Relaxed structures: NbTe2

In NbTe2, a fraction x of the Te atoms was replaced by S. Every composition used one cell of 12 atoms with 8 of these sites, and the atoms and the lattice relaxed.

NbTe2 (P-3m1), relaxed in r2SCAN+D3(BJ) (VASP):
{"group": "P-3m1", "cell": {"a": 3.685, "c": 6.849}, "sites": [["Nb", "1a", 0, 0, 0], ["Te", "2d", "1/3", "2/3", 0.2647]]}

Nb4Te7S (P3m1), relaxed in rev-vdW-DF2 (VASP) (doubtful: the cells may differ in a second way, such as a distortion that only some of them made, so their differences needn't come from the stated change):
{"group": "P3m1", "cell": {"a": 7.336, "c": 6.498}, "sites": [["Nb", "1c", "2/3", "1/3", 0.9988], ["Nb", "3d", 0.1356, 0.2711, 0.0085], ["S", "1a", 0, 0, 0.2775], ["Te", "1b", "1/3", "2/3", 0.7822], ["Te", "3d", 0.0096, 0.5048, 0.2661], ["Te", "3d", 0.3369, 0.1684, 0.7059]]}

NbTeS (P2/m), relaxed in r2SCAN+D3(BJ) (VASP):
{"group": "P2/m", "cell": {"a": 6.029, "b": 3.49, "c": 6.627, "beta": 96.57}, "sites": [["Nb", "1a", 0, 0, 0], ["Nb", "1e", 0.5, 0.5, 0], ["S", "2m", 0.3072, 0, 0.7827], ["Te", "2n", 0.2039, 0.5, 0.2958]]}

NbTeS (P2/m), relaxed in rev-vdW-DF2 (VASP):
{"group": "P2/m", "cell": {"a": 5.984, "b": 3.468, "c": 6.613, "beta": 96.31}, "sites": [["Nb", "1a", 0, 0, 0], ["Nb", "1e", 0.5, 0.5, 0], ["S", "2m", 0.3078, 0, 0.7774], ["Te", "2n", 0.2035, 0.5, 0.3008]]}

Nb4TeS7 (P3m1), relaxed in r2SCAN+D3(BJ) (VASP):
{"group": "P3m1", "cell": {"a": 6.799, "c": 6.11}, "sites": [["Nb", "1b", "1/3", "2/3", 0.0044], ["Nb", "3d", 0.3244, 0.1622, 0.0074], ["S", "1a", 0, 0, 0.262], ["S", "3d", 0.1678, 0.3356, 0.757], ["S", "3d", 0.5003, 0.0006, 0.2495], ["Te", "1c", "2/3", "1/3", 0.6918]]}

Nb4TeS7 (P3m1), relaxed in rev-vdW-DF2 (VASP):
{"group": "P3m1", "cell": {"a": 6.749, "c": 6.1}, "sites": [["Nb", "1b", "1/3", "2/3", 0.0032], ["Nb", "3d", 0.324, 0.162, 0.008], ["S", "1a", 0, 0, 0.2679], ["S", "3d", 0.1679, 0.3358, 0.7511], ["S", "3d", 0.5003, 0.0005, 0.2547], ["Te", "1c", "2/3", "1/3", 0.6872]]}
